Tetragonal Cs3RbCl4 from first principles

Cs3RbCl4 was modelled from Cs3RbCl4 (Cmmm; itself made from CsCl by substitution) by rearranging the Rb and Cs atoms into a pattern of space group P4/mmm.

Method
The geometry is from PBE (VASP, 450 eV cutoff) under symmetry constraints. Single-point runs followed with the hybrid PBE0@PBE (GPAW) and all-electron LDA (VWN) (FLEUR). Values from the machine-learned potential SevenNet-l3i5 follow a separate relaxation.

Computing times, on virtual CPUs of a shared server
Method | k-points | One run
PBE (VASP) | 3×3×7 | not given
LDA (VWN) (FLEUR) | 3×3×7 | 4.2 min on 2 CPUs
TPSS (Quantum ESPRESSO) | 3×3×7 | not given
PBE0@PBE (GPAW) | 2×2×4 | not given
SevenNet-l3i5 | n/a | under 1 s on 1 CPU
One run is the wall time to compute the 8-atom cell from scratch, at fixed geometry with those k-points, plus any analysis of its bands, orbitals and charges, which differs between methods.

Structure
The crystal is tetragonal (P4/mmm). Its primitive cell in fractional coordinates:
a, b, c = 8.317, 8.317, 4.157 Å; α, β, γ = 90°, 90°, 90°
Cl 0.24 0.7549 0.4869
Cl 0.24 0.2451 0.4869
Cl 0.7499 0.7549 0.4869
Cl 0.7499 0.2451 0.4869
Rb 0.9949 0 0.9869
Cs 0.9949 0.5 0.9869
Cs 0.4949 0 0.9869
Cs 0.4949 0.5 0.9869

Properties
Band gap (eV): PBE gives 4.92, PBE0@PBE gives 6.97, LDA (VWN) gives 4.50
Formation energy (eV/atom): PBE gives −1.937, SevenNet-l3i5 gives −1.937
Volume per atom (Å³): PBE gives 35.95, SevenNet-l3i5 gives 36.17
Bulk modulus (GPa): SevenNet-l3i5 gives 15
Harmonic-mean electron mass (m_e): PBE gives 0.371

In PBE the gap is direct; the valence edge is mainly Cl p; the conduction edge is mainly Cl s and Cs s.

Stability
At 0 K, SevenNet-l3i5 finds no imaginary vibration in a supercell of 16 atoms.